Relaxed structures: SnSi3CGe3

One point defect at a time was put into SnSi3CGe3: C-on-Si antisite; Ge vacancy; Cu interstitial. The perfect cell has 32 atoms. Its lattice was held, and the atoms relaxed.

SnSi3CGe3 (R3m), relaxed in PBE (GPAW):
{"group": "R3m", "cell": {"a": 7.659, "c": 9.559}, "sites": [["C", "3a", 0, 0, 0.2646], ["Ge", "9b", 0.0189, 0.5095, 0.2442], ["Si", "9b", 0.0402, 0.5201, 0.9927], ["Sn", "3a", 0, 0, 0.0246]]}

A neutral C-on-Si antisite in SnSi3CGe3 (R3m), 32-atom cell, relaxed in PBE (GPAW):
32
Lattice="0 8.8438 3.1862 7.6589 -4.4219 3.1862 7.6589 4.4219 -3.1862" pbc="T T T"
Ge 9.688 3.25 -2.042
Si 3.798 0.264 0.141
Si 11.38 0.369 0.062
Si 2.141 3.177 0.08
Si 5.59 3.176 0.059
C 9.806 3.183 0.063
Si 13.029 3.225 0.062
Si 7.703 6.836 0.059
Si 5.977 9.823 0.08
Si 9.329 9.845 0.141
C 11.131 2.417 0.541
C 3.862 2.209 0.672
C 7.677 8.816 0.672
Ge 13.244 -1.094 0.839
Ge 15.228 2.343 0.839
Ge 7.922 2.408 0.753
Ge 9.534 5.201 0.753
Ge 5.855 5.463 0.82
Ge 5.644 -1.142 0.858
Ge 1.842 5.493 0.901
Ge 3.823 8.924 0.901
Ge 11.47 8.948 0.858
Sn 11.469 2.222 2.855
Sn 3.833 2.17 2.957
Sn 7.696 8.862 2.957
Si 7.737 2.498 3.206
Si 9.364 5.316 3.206
Si 5.974 5.395 3.254
C 7.686 4.406 3.85
Ge 5.91 1.062 4.017
Ge 9.694 7.617 4.017
Sn 7.707 4.394 6.178

A neutral Ge vacancy in SnSi3CGe3 (R3m), 32-atom cell, relaxed in PBE (GPAW):
31
Lattice="0 8.8438 3.1862 7.6589 -4.4219 3.1862 7.6589 4.4219 -3.1862" pbc="T T T"
Ge 9.697 3.245 -2.265
Sn 4.636 6.167 -0.057
Si 11.503 0.287 0.035
Si 13.162 3.16 0.035
Si 3.813 0.287 0.072
Si 2.143 3.236 0.051
Si 5.304 3.382 0.09
Si 7.382 6.981 0.09
Si 5.928 9.792 0.051
Si 9.317 9.82 0.072
Si 9.855 3.154 0.153
C 3.757 2.235 0.656
C 11.569 2.164 0.703
C 7.602 8.894 0.656
Ge 7.563 2.498 0.847
Ge 9.276 5.467 0.847
Ge 13.248 -1.194 0.86
Ge 2 5.573 0.856
Ge 3.832 8.747 0.856
Sn 3.723 2.242 2.968
Si 6.046 5.353 2.983
Sn 7.579 8.921 2.968
Si 7.717 2.516 3.265
Si 9.339 5.325 3.265
C 7.665 4.419 3.871
Ge 7.658 -2.033 4.047
Ge 5.837 1.047 4.005
Ge 3.863 4.635 3.987
Ge 5.576 7.603 3.987
Ge 9.671 7.687 4.005
Sn 7.654 4.425 6.17

A neutral Cu interstitial in SnSi3CGe3 (R3m), 32-atom cell, relaxed in PBE (GPAW):
33
Lattice="0 8.8438 3.1862 7.6589 -4.4219 3.1862 7.6589 4.4219 -3.1862" pbc="T T T"
Ge 9.518 3.248 -2.191
Ge 5.638 3.253 -2.209
Ge 7.573 6.616 -2.191
Si 7.24 4.178 -0.539
Si 3.645 0.193 0.117
Si 11.493 0.191 0.133
Si 1.991 3.058 0.117
Si 13.192 3.111 0.127
Si 5.913 9.856 0.133
Si 9.292 9.867 0.127
Cu 5.174 2.986 0.229
Si 9.955 3.017 0.205
Si 7.591 7.11 0.205
C 3.509 2.024 0.728
C 11.587 2.094 0.715
C 7.608 8.985 0.715
Ge 9.294 5.364 0.812
Ge 5.522 -1.212 0.892
Ge 9.587 -1.203 0.874
Ge 7.744 2.309 0.897
Ge 1.713 5.386 0.892
Ge 13.414 5.449 0.89
Ge 5.872 5.55 0.897
Ge 3.753 8.902 0.874
Ge 11.427 8.89 0.889
Sn 3.685 2.126 2.947
Sn 11.435 2.106 2.994
Sn 7.543 8.848 2.994
Si 9.292 5.363 3.203
Si 7.592 2.454 3.263
Si 5.922 5.345 3.263
C 7.616 4.395 3.723
Sn 7.574 4.372 5.976
